Relaxed structures: K2AuF4

The crystal structure of K2AuF4 was changed from C2/m to C2/c or P2/c. The composition was held, and the atoms and the lattice relaxed within each structure's symmetry.

K2AuF4 (C2/m), started as C2/m, unstable to distortion according to a learned potential, relaxed in PBE (GPAW) (doubtful):
{"group": "C2/m", "cell": {"a": 12.402, "b": 3.635, "c": 6.661, "beta": 120.46}, "sites": [["Au", "2a", 0, 0, 0], ["F", "4i", 0.0273, 0, 0.3305], ["F", "4i", 0.1648, 0.5, 0.1071], ["K", "4i", 0.1582, 0.5, 0.6926]]}
